Mg4Ac4Ge4I3Br (Pm)

This crystal was modelled from MgAcGeBr (R-3m) by replacing 75% of the Br by I in an ordered pattern.

Method
The geometry is from rev-vdW-DF2 (VASP, 500 eV cutoff) under symmetry constraints. Single-point runs followed with the hybrid B3PW91 (VASP).

Computing times, on virtual CPUs of a shared Intel Xeon server
Method | k-points | One run
rev-vdW-DF2 (VASP) | 6×4×2 | 3.8 min on 16 CPUs
B3PW91 (VASP) | 3×2×1 | 2.4 min on 12 CPUs
One run is the wall time to compute the 16-atom cell from scratch, at fixed geometry with those k-points, plus any analysis of its bands, orbitals and charges, which differs between methods.

The B3PW91 k-mesh misses a band edge, which was reached by a step of 0.30 eV along the rev-vdW-DF2 bands. Spin-orbit coupling is left out of the properties listed below, though the crystal holds Ac and I. The formation energy's elemental references include the Br2 molecule and the I2 molecule. B3PW91 is Becke's global hybrid of three parameters, with PW91 correlation.

Structure
The crystal is monoclinic (Pm). Its primitive cell in extended XYZ format, in Å:
16
Lattice="-2.2858 -3.9592 0 -6.8543 3.9573 -0.0015 2.2824 -1.3177 -14.5305" pbc="T T T"
Mg -4.572 2.639 -0.908
Mg -2.282 -1.322 -0.918
Mg -0.012 0.007 -13.584
Mg -4.564 -0.005 -13.572
Ge -0.006 -2.636 -12.677
Ge -2.285 1.319 -12.65
Ge -6.852 1.316 -1.828
Ge -2.287 1.32 -1.832
I -4.584 2.647 -5.673
I -2.266 -1.331 -5.691
I -4.585 0.008 -8.842
Br 0.004 -0.003 -9.111
Ac -4.592 2.651 -10.998
Ac -2.269 -1.329 -10.961
Ac 0.001 0 -3.5
Ac -4.568 -0.002 -3.51

Properties
Property | rev-vdW-DF2 | B3PW91
Band gap (eV) | 0.86 | 1.80
Formation energy (eV/atom) | −1.093 | n/a
Volume per atom (Å³) | 32.86 | n/a
Harmonic-mean hole mass (m_e) | 0.56 | n/a

In rev-vdW-DF2 the gap is nearly direct in this ordered cell; the valence edge is mainly Ge p and Ac d; the conduction edge is mainly Ac d.